Relaxed structures: Y2Ag2Al3

In Y2Ag2Al3, every Al atom was replaced by Ga, Cd or In. Each began in the structure of Y2Ag2Al3, and the atoms and the lattice relaxed within its symmetry.

Y2Ag2Al3 (C2/m), relaxed in PBEsol:
{"group": "C2/m", "cell": {"a": 10.508, "b": 4.36, "c": 6.754, "beta": 115.18}, "sites": [["Ag", "4i", 0.1433, 0.5, 0.2372], ["Al", "2a", 0, 0, 0], ["Al", "4i", 0.1028, 0, 0.4337], ["Y", "4i", 0.1497, 0.5, 0.7773]]}

Y2Ag2Al3 (C2/m), relaxed in r2SCAN+rVV10:
{"group": "C2/m", "cell": {"a": 10.587, "b": 4.38, "c": 6.776, "beta": 115.25}, "sites": [["Ag", "4i", 0.1443, 0.5, 0.2399], ["Al", "2a", 0, 0, 0], ["Al", "4i", 0.1012, 0, 0.4319], ["Y", "4i", 0.1494, 0.5, 0.7769]]}

Y2Ag2Al3 (C2/m), relaxed in HSE06:
{"group": "C2/m", "cell": {"a": 10.665, "b": 4.405, "c": 6.813, "beta": 115.35}, "sites": [["Ag", "4i", 0.1445, 0.5, 0.2414], ["Al", "2a", 0, 0, 0], ["Al", "4i", 0.0995, 0, 0.4309], ["Y", "4i", 0.1495, 0.5, 0.7757]]}

Y2Ag2Ga3 (C2/m), relaxed in PBEsol:
{"group": "C2/m", "cell": {"a": 10.487, "b": 4.36, "c": 6.574, "beta": 114.43}, "sites": [["Ag", "4i", 0.1459, 0.5, 0.2446], ["Ga", "2a", 0, 0, 0], ["Ga", "4i", 0.0958, 0, 0.4318], ["Y", "4i", 0.1511, 0.5, 0.7721]]}

Y2Ag2Ga3 (C2/m), relaxed in r2SCAN+rVV10:
{"group": "C2/m", "cell": {"a": 10.589, "b": 4.373, "c": 6.6, "beta": 114.67}, "sites": [["Ag", "4i", 0.1482, 0.5, 0.2481], ["Ga", "2a", 0, 0, 0], ["Ga", "4i", 0.0936, 0, 0.4294], ["Y", "4i", 0.1499, 0.5, 0.7724]]}

Y2Ag2Ga3 (C2/m), relaxed in HSE06:
{"group": "C2/m", "cell": {"a": 10.688, "b": 4.403, "c": 6.671, "beta": 114.82}, "sites": [["Ag", "4i", 0.1479, 0.5, 0.2481], ["Ga", "2a", 0, 0, 0], ["Ga", "4i", 0.0934, 0, 0.4294], ["Y", "4i", 0.1494, 0.5, 0.7712]]}

Y2Ag2Cd3 (C2/m), relaxed in PBEsol:
{"group": "C2/m", "cell": {"a": 9.905, "b": 4.57, "c": 7.214, "beta": 110.28}, "sites": [["Ag", "4i", 0.157, 0.5, 0.2032], ["Cd", "2a", 0, 0, 0], ["Cd", "4i", 0.1195, 0, 0.4326], ["Y", "4i", 0.1378, 0.5, 0.7734]]}

Y2Ag2Cd3 (C2/m), relaxed in r2SCAN+rVV10:
{"group": "C2/m", "cell": {"a": 9.963, "b": 4.606, "c": 7.236, "beta": 110.21}, "sites": [["Ag", "4i", 0.1578, 0.5, 0.2056], ["Cd", "2a", 0, 0, 0], ["Cd", "4i", 0.1188, 0, 0.4319], ["Y", "4i", 0.1378, 0.5, 0.7744]]}

Y2Ag2Cd3 (C2/m), relaxed in HSE06:
{"group": "C2/m", "cell": {"a": 9.992, "b": 4.66, "c": 7.391, "beta": 110.51}, "sites": [["Ag", "4i", 0.1577, 0.5, 0.2007], ["Cd", "2a", 0, 0, 0], ["Cd", "4i", 0.1207, 0, 0.4323], ["Y", "4i", 0.1362, 0.5, 0.773]]}

Y2Ag2In3 (C2/m), relaxed in PBEsol:
{"group": "C2/m", "cell": {"a": 10.812, "b": 4.454, "c": 7.237, "beta": 114.15}, "sites": [["Ag", "4i", 0.1485, 0.5, 0.2166], ["In", "2a", 0, 0, 0], ["In", "4i", 0.1122, 0, 0.4423], ["Y", "4i", 0.1476, 0.5, 0.7853]]}

Y2Ag2In3 (C2/m), relaxed in r2SCAN+rVV10:
{"group": "C2/m", "cell": {"a": 10.929, "b": 4.473, "c": 7.267, "beta": 114.53}, "sites": [["Ag", "4i", 0.149, 0.5, 0.2186], ["In", "2a", 0, 0, 0], ["In", "4i", 0.1112, 0, 0.4418], ["Y", "4i", 0.1468, 0.5, 0.7847]]}

Y2Ag2In3 (C2/m), relaxed in HSE06:
{"group": "C2/m", "cell": {"a": 10.999, "b": 4.53, "c": 7.301, "beta": 114.69}, "sites": [["Ag", "4i", 0.1469, 0.5, 0.2179], ["In", "2a", 0, 0, 0], ["In", "4i", 0.1113, 0, 0.4424], ["Y", "4i", 0.1472, 0.5, 0.7832]]}

Y2Ag2Cd3 (C2/m), held on the lattice of Y2Ag2Al3, relaxed in r2SCAN:
{"group": "C2/m", "cell": {"a": 10.626, "b": 4.394, "c": 6.795, "beta": 115.25}, "sites": [["Ag", "4i", 0.1437, 0.5, 0.2131], ["Cd", "2a", 0, 0, 0], ["Cd", "4i", 0.1111, 0, 0.4412], ["Y", "4i", 0.1487, 0.5, 0.7795]]}

Y2Ag2Cd3 (C2/m), held on the lattice of Y2Ag2Al3, relaxed in PBEsol:
{"group": "C2/m", "cell": {"a": 10.507, "b": 4.36, "c": 6.754, "beta": 115.18}, "sites": [["Ag", "4i", 0.1432, 0.5, 0.2108], ["Cd", "2a", 0, 0, 0], ["Cd", "4i", 0.112, 0, 0.4413], ["Y", "4i", 0.1486, 0.5, 0.7782]]}

Y2Ag2Cd3 (C2/m), held on the lattice of Y2Ag2Al3, relaxed in r2SCAN+rVV10:
{"group": "C2/m", "cell": {"a": 10.589, "b": 4.381, "c": 6.776, "beta": 115.28}, "sites": [["Ag", "4i", 0.1435, 0.5, 0.2133], ["Cd", "2a", 0, 0, 0], ["Cd", "4i", 0.1111, 0, 0.4412], ["Y", "4i", 0.1488, 0.5, 0.7796]]}

Y2Ag2Cd3 (C2/m), held on the lattice of Y2Ag2Al3, relaxed in HSE06:
{"group": "C2/m", "cell": {"a": 10.664, "b": 4.405, "c": 6.814, "beta": 115.32}, "sites": [["Ag", "4i", 0.143, 0.5, 0.2111], ["Cd", "2a", 0, 0, 0], ["Cd", "4i", 0.1122, 0, 0.442], ["Y", "4i", 0.1488, 0.5, 0.7794]]}
